Relaxed structures: MnTe2

In MnTe2, one Mn atom in 9 was replaced by Ti, V or Fe. All runs used one cell of 27 atoms, in which the atoms and the lattice relaxed.

MnTe2 (P-3m1), spin-polarized, relaxed in rVV10:
{"group": "P-3m1", "cell": {"a": 3.923, "c": 6.025}, "sites": [["Mn", "1a", 0, 0, 0], ["Te", "2d", "1/3", "2/3", 0.748]]}

Ti substituting for Mn in MnTe2 (P-3m1), 1 in 9, spin-polarized, relaxed in rVV10:
{"group": "R-3m", "cell": {"a": 11.673, "c": 18.54}, "sites": [["Mn", "6c", 0, 0, 0.3338], ["Mn", "18f", 0, 0.3308, 0], ["Te", "18h", 0.1086, 0.5543, 0.5802], ["Te", "18h", 0.1106, 0.5553, 0.9183], ["Te", "18h", 0.1108, 0.5554, 0.25], ["Ti", "3a", 0, 0, 0]]}

V substituting for Mn in MnTe2 (P-3m1), 1 in 9, spin-polarized, relaxed in rVV10:
{"group": "R-3m", "cell": {"a": 11.723, "c": 18.254}, "sites": [["Mn", "6c", 0, 0, 0.3329], ["Mn", "18f", 0, 0.3322, 0], ["Te", "18h", 0.1106, 0.5553, 0.2499], ["Te", "18h", 0.1107, 0.5554, 0.9164], ["Te", "18h", 0.1108, 0.5554, 0.5818], ["V", "3a", 0, 0, 0]]}

Fe substituting for Mn in MnTe2 (P-3m1), 1 in 9, spin-polarized, relaxed in rVV10:
{"group": "R-3m", "cell": {"a": 11.672, "c": 18.143}, "sites": [["Fe", "3a", 0, 0, 0], ["Mn", "6c", 0, 0, 0.3332], ["Mn", "18f", 0, 0.3314, 0], ["Te", "18h", 0.1079, 0.2157, 0.9178], ["Te", "18h", 0.11, 0.555, 0.2496], ["Te", "18h", 0.1108, 0.5554, 0.9163]]}
